Relaxed structures: NiCuAl2

Biaxial strain was applied to NiCuAl2 in the (100) plane. Positive strain is tensile. The atoms and the rest of the lattice relaxed, so that the only stress is the imposed one.

NiCuAl2 (P4/mmm), -1% biaxial strain in the (100) plane, relaxed in PBEsol:
{"group": "Pmmm", "cell": {"a": 2.856, "b": 2.93, "c": 5.828}, "sites": [["Al", "2q", 0, 0, 0.2391], ["Cu", "1h", 0.5, 0.5, 0.5], ["Ni", "1f", 0.5, 0.5, 0]]}

NiCuAl2 (P4/mmm), -0.5% biaxial strain in the (100) plane, relaxed in PBEsol:
{"group": "Pmmm", "cell": {"a": 2.87, "b": 2.905, "c": 5.858}, "sites": [["Al", "2q", 0, 0, 0.2389], ["Cu", "1h", 0.5, 0.5, 0.5], ["Ni", "1f", 0.5, 0.5, 0]]}

NiCuAl2 (P4/mmm), +0.5% biaxial strain in the (100) plane, relaxed in PBEsol:
{"group": "Pmmm", "cell": {"a": 2.868, "b": 2.899, "c": 5.916}, "sites": [["Al", "2q", 0, 0, 0.2386], ["Cu", "1h", 0.5, 0.5, 0.5], ["Ni", "1f", 0.5, 0.5, 0]]}

NiCuAl2 (P4/mmm), +1% biaxial strain in the (100) plane, relaxed in PBEsol:
{"group": "Pmmm", "cell": {"a": 2.853, "b": 2.914, "c": 5.946}, "sites": [["Al", "2q", 0, 0, 0.2384], ["Cu", "1h", 0.5, 0.5, 0.5], ["Ni", "1f", 0.5, 0.5, 0]]}

NiCuAl2 (P4/mmm), +1% biaxial strain in the (100) plane, other dimensions held, relaxed in PBEsol:
{"group": "Pmmm", "cell": {"a": 2.885, "b": 2.914, "c": 5.946}, "sites": [["Al", "2q", 0, 0, 0.2382], ["Cu", "1h", 0.5, 0.5, 0.5], ["Ni", "1f", 0.5, 0.5, 0]]}
